Trigonal InGa3PSb3 from first principles

This crystal was derived from InGa3PAs3 (P3m1; itself made from GaAs by substitution) by replacing As by Sb.

How was it computed?
The geometry is from r2SCAN (our DFT code, 500 eV cutoff) under symmetry constraints. Values from PBEsol (our DFT code) and the machine-learned potential PET-OMAD-S follow a separate relaxation.

Computing times, on virtual CPUs of a shared AMD EPYC server
Method | k-points | One run
r2SCAN (our DFT code) | 11×11×3 | 91 s on 1 CPU
PBEsol (our DFT code) | 11×11×3 | 78 s on 1 CPU
MS-B86bl (VASP) | 11×11×3 | not given
r2SCAN+SOC (our DFT code) | 11×11×3 | 2.1 min on 2 CPUs
HSE06 (our DFT code) | 10×10×3 | 66 s on 8 CPUs
PET-OMAD-S | n/a | under 1 s on 1 CPU
One run is the wall time to compute the 8-atom cell from scratch, at fixed geometry with those k-points, plus any analysis of its bands, orbitals and charges, which differs between methods.

The formation energy's elemental references include orthorhombic P. The hardness isn't simulated, but is estimated as 0.151 times the shear modulus, by Teter's empirical rule. In tests on known covalent crystals, that was typically within 20% of the measured hardness, and at times 50% off. It leaves out the hardening of real samples by alloying, dopants and other defects.

Where are the atoms?
The crystal is trigonal (P3m1). Its primitive cell in fractional coordinates:
a, b, c = 4.282, 4.282, 14.194 Å; α, β, γ = 90°, 90°, 120°
P 0 0 0.4472
Ga 0.6667 0.3333 0.4927
Ga 0.6667 0.3333 0.9975
Ga 0 0 0.7455
Sb 0.6667 0.3333 0.1835
Sb 0.6667 0.3333 0.6813
Sb 0 0 0.9331
In 0 0 0.2672

What does the calculation predict?
Property | Method and value
Formation energy (eV/atom) | r2SCAN gives −0.189, PBEsol gives −0.075, PET-OMAD-S gives −0.088
Volume per atom (Å³) | r2SCAN gives 28.17, PBEsol gives 27.79, PET-OMAD-S gives 27.75
Bulk modulus (GPa) | PBEsol gives 53, PET-OMAD-S gives 50
Vickers hardness estimate (GPa) | PBEsol gives 4.2, PET-OMAD-S gives 3.6

It has no band gap in r2SCAN. It has none in HSE06 either.

What is known of its stability?
At 0 K, r2SCAN finds no imaginary vibration at the zone centre.